Relaxed structures: Sc5Ag4Al

One point defect at a time was put into Sc5Ag4Al: Al vacancy; Ag vacancy (14-fold site); Sc-on-Ag antisite (14-fold site). The perfect cell has 40 atoms. Its lattice was held, and the atoms relaxed.

Sc5Ag4Al (P4/mmm), relaxed in r2SCAN:
{"group": "P4/mmm", "cell": {"a": 3.409, "c": 17.075}, "sites": [["Ag", "2h", 0.5, 0.5, 0.0988], ["Ag", "2h", 0.5, 0.5, 0.3041], ["Al", "1d", 0.5, 0.5, 0.5], ["Sc", "1a", 0, 0, 0], ["Sc", "2g", 0, 0, 0.2003], ["Sc", "2g", 0, 0, 0.4007]]}

Sc5Ag4Al (P4/mmm), relaxed in PBEsol:
{"group": "P4/mmm", "cell": {"a": 3.377, "c": 16.917}, "sites": [["Ag", "2h", 0.5, 0.5, 0.099], ["Ag", "2h", 0.5, 0.5, 0.3037], ["Al", "1d", 0.5, 0.5, 0.5], ["Sc", "1a", 0, 0, 0], ["Sc", "2g", 0, 0, 0.2001], ["Sc", "2g", 0, 0, 0.4004]]}

A neutral Al vacancy in Sc5Ag4Al (P4/mmm), 40-atom cell, relaxed in r2SCAN:
{"group": "I4/mmm", "cell": {"a": 6.818, "c": 34.15}, "sites": [["Ag", "4e", 0, 0, 0.094], ["Ag", "4e", 0, 0, 0.2005], ["Ag", "4e", 0, 0, 0.3023], ["Ag", "4e", 0, 0, 0.3977], ["Ag", "8g", 0, 0.5, 0.0965], ["Ag", "8g", 0, 0.5, 0.2002], ["Al", "2a", 0, 0, 0], ["Al", "4c", 0, 0.5, 0], ["Sc", "8f", 0.25, 0.25, 0.25], ["Sc", "16m", 0.2425, 0.2425, 0.4522], ["Sc", "16m", 0.2472, 0.2472, 0.1489]]}

A neutral Al vacancy in Sc5Ag4Al (P4/mmm), 40-atom cell, relaxed in PBEsol:
{"group": "I4/mmm", "cell": {"a": 6.754, "c": 33.834}, "sites": [["Ag", "4e", 0, 0, 0.0938], ["Ag", "4e", 0, 0, 0.2007], ["Ag", "4e", 0, 0, 0.3023], ["Ag", "4e", 0, 0, 0.3975], ["Ag", "8g", 0, 0.5, 0.0965], ["Ag", "8g", 0, 0.5, 0.2], ["Al", "2a", 0, 0, 0], ["Al", "4c", 0, 0.5, 0], ["Sc", "8f", 0.25, 0.25, 0.25], ["Sc", "16m", 0.2416, 0.2416, 0.4523], ["Sc", "16m", 0.2468, 0.2468, 0.1489]]}

A neutral Ag vacancy (14-fold site) in Sc5Ag4Al (P4/mmm), 40-atom cell, relaxed in r2SCAN:
{"group": "I4mm", "cell": {"a": 6.818, "c": 34.15}, "sites": [["Ag", "2a", 0, 0, 0.0973], ["Ag", "2a", 0, 0, 0.2029], ["Ag", "2a", 0, 0, 0.2992], ["Ag", "2a", 0, 0, 0.5982], ["Ag", "2a", 0, 0, 0.6993], ["Ag", "2a", 0, 0, 0.8034], ["Ag", "2a", 0, 0, 0.9027], ["Ag", "4b", 0, 0.5, 0.0979], ["Ag", "4b", 0, 0.5, 0.2008], ["Ag", "4b", 0, 0.5, 0.2999], ["Ag", "4b", 0, 0.5, 0.4017], ["Al", "2a", 0, 0, 0.5001], ["Al", "2a", 0, 0, 0.9976], ["Al", "4b", 0, 0.5, 0.4988], ["Sc", "8c", 0.2411, 0.2411, 0.4487], ["Sc", "8c", 0.2446, 0.2446, 0.3518], ["Sc", "8c", 0.2485, 0.2485, 0.7506], ["Sc", "8c", 0.2486, 0.2486, 0.049], ["Sc", "8c", 0.2487, 0.2487, 0.1499]]}

A neutral Ag vacancy (14-fold site) in Sc5Ag4Al (P4/mmm), 40-atom cell, relaxed in PBEsol:
{"group": "I4mm", "cell": {"a": 6.754, "c": 33.834}, "sites": [["Ag", "2a", 0, 0, 0.0973], ["Ag", "2a", 0, 0, 0.2032], ["Ag", "2a", 0, 0, 0.2986], ["Ag", "2a", 0, 0, 0.5985], ["Ag", "2a", 0, 0, 0.6988], ["Ag", "2a", 0, 0, 0.804], ["Ag", "2a", 0, 0, 0.9022], ["Ag", "4b", 0, 0.5, 0.0981], ["Ag", "4b", 0, 0.5, 0.2008], ["Ag", "4b", 0, 0.5, 0.3001], ["Ag", "4b", 0, 0.5, 0.4015], ["Al", "2a", 0, 0, 0.5002], ["Al", "2a", 0, 0, 0.9975], ["Al", "4b", 0, 0.5, 0.4988], ["Sc", "8c", 0.241, 0.241, 0.4485], ["Sc", "8c", 0.2444, 0.2444, 0.3517], ["Sc", "8c", 0.2479, 0.2479, 0.7506], ["Sc", "8c", 0.2483, 0.2483, 0.15], ["Sc", "8c", 0.2486, 0.2486, 0.0491]]}

A neutral Sc-on-Ag antisite (14-fold site) in Sc5Ag4Al (P4/mmm), 40-atom cell, relaxed in r2SCAN:
{"group": "I4mm", "cell": {"a": 6.818, "c": 34.15}, "sites": [["Ag", "2a", 0, 0, 0.0979], ["Ag", "2a", 0, 0, 0.198], ["Ag", "2a", 0, 0, 0.3061], ["Ag", "2a", 0, 0, 0.5993], ["Ag", "2a", 0, 0, 0.7016], ["Ag", "2a", 0, 0, 0.7936], ["Ag", "2a", 0, 0, 0.9033], ["Ag", "4b", 0, 0.5, 0.0984], ["Ag", "4b", 0, 0.5, 0.2], ["Ag", "4b", 0, 0.5, 0.2978], ["Ag", "4b", 0, 0.5, 0.4022], ["Al", "2a", 0, 0, 0.003], ["Al", "2a", 0, 0, 0.4989], ["Al", "4b", 0, 0.5, 0.0015], ["Sc", "2a", 0, 0, 0.398], ["Sc", "8c", 0.24, 0.24, 0.8484], ["Sc", "8c", 0.2458, 0.2458, 0.9523], ["Sc", "8c", 0.2461, 0.2461, 0.249], ["Sc", "8c", 0.2474, 0.2474, 0.5506], ["Sc", "8c", 0.249, 0.249, 0.6499]]}

A neutral Sc-on-Ag antisite (14-fold site) in Sc5Ag4Al (P4/mmm), 40-atom cell, relaxed in PBEsol:
{"group": "I4mm", "cell": {"a": 6.754, "c": 33.834}, "sites": [["Ag", "2a", 0, 0, 0.0984], ["Ag", "2a", 0, 0, 0.1979], ["Ag", "2a", 0, 0, 0.3054], ["Ag", "2a", 0, 0, 0.599], ["Ag", "2a", 0, 0, 0.7017], ["Ag", "2a", 0, 0, 0.7937], ["Ag", "2a", 0, 0, 0.9038], ["Ag", "4b", 0, 0.5, 0.0986], ["Ag", "4b", 0, 0.5, 0.2], ["Ag", "4b", 0, 0.5, 0.2979], ["Ag", "4b", 0, 0.5, 0.4022], ["Al", "2a", 0, 0, 0.0025], ["Al", "2a", 0, 0, 0.4993], ["Al", "4b", 0, 0.5, 0.0014], ["Sc", "2a", 0, 0, 0.3975], ["Sc", "8c", 0.2404, 0.2404, 0.8486], ["Sc", "8c", 0.2457, 0.2457, 0.249], ["Sc", "8c", 0.2471, 0.2471, 0.952], ["Sc", "8c", 0.2482, 0.2482, 0.5507], ["Sc", "8c", 0.2486, 0.2486, 0.6499]]}
